Relaxed structures: Sn2AuIn

In Sn2AuIn, every Au atom was replaced by Mg, Sc, Cd or Sb. Each began in the structure of Sn2AuIn, and the atoms and the lattice relaxed within its symmetry.

Sn2MgIn (Fm-3m), held on the lattice of Sn2AuIn, relaxed in PBE (VASP):
{"group": "Fm-3m", "cell": {"a": 7.355}, "sites": [["In", "4a", 0, 0, 0], ["Mg", "4b", 0, 0, 0.5], ["Sn", "8c", 0.25, 0.25, 0.25]]}
